Crystal record: SnGe2SiO8 (Cmm2)

The starting structure is that of GeO2 (P4_2/mnm), with 1/4 of the Ge replaced by Sn and 1/4 of the Ge replaced by Si in one ordered arrangement.

PBEsol: plane-wave DFT, gave the structure
HSE06: hybrid DFT, at the PBEsol geometry
PET-OMat-S: machine-learned potential, relaxed for itself

Computing times, on virtual CPUs of a shared Intel Xeon (Granite Rapids) server
Method | k-points | One run
PBEsol | 8×8×6 | 2.2 min on 1 CPU
r2SCAN | 8×8×6 | 1.7 min on 1 CPU
HSE06 | 4×4×3 | 3.8 min on 1 CPU
PET-OMat-S | n/a | under 1 s on 1 CPU
One run is the wall time to compute the 12-atom cell from scratch, at fixed geometry with those k-points, plus any analysis of its bands, orbitals and charges, which differs between methods.

The crystal is orthorhombic (Cmm2). Its primitive cell in POSCAR format:
SnGe2SiO8
1.0
3.1213 -3.1769 0
3.1213 3.1769 0
0 0 5.8506
O Si Ge Sn
8 1 2 1
Direct
0.3097 0.6903 0.0116
0.7899 0.7899 0.2343
0.6903 0.3097 0.0116
0.2101 0.2101 0.2343
0.3218 0.6782 0.4876
0.8001 0.8001 0.7663
0.6782 0.3218 0.4876
0.1999 0.1999 0.7663
0.5 0.5 0.2431
0 0 0.0047
0.5 0.5 0.7566
0 0 0.496

Si has 6 O at 1.81 to 1.82 Å; Sn has 6 O at 2.01 to 2.05 Å; Ge has 6 O at 1.87 to 1.97 Å.

Band gap (eV): PBEsol gives 1.74, HSE06 gives 3.69
Formation energy (eV/atom): PBEsol gives −1.939
Volume per atom (Å³): PBEsol gives 9.67, PET-OMat-S gives 9.99
Bulk modulus (GPa): PBEsol gives 232, PET-OMat-S gives 205

In PBEsol the gap is direct; the valence edge is mainly O p; the conduction edge is mainly Ge s and O s.

At 0 K, PBEsol finds no imaginary vibration at the zone centre.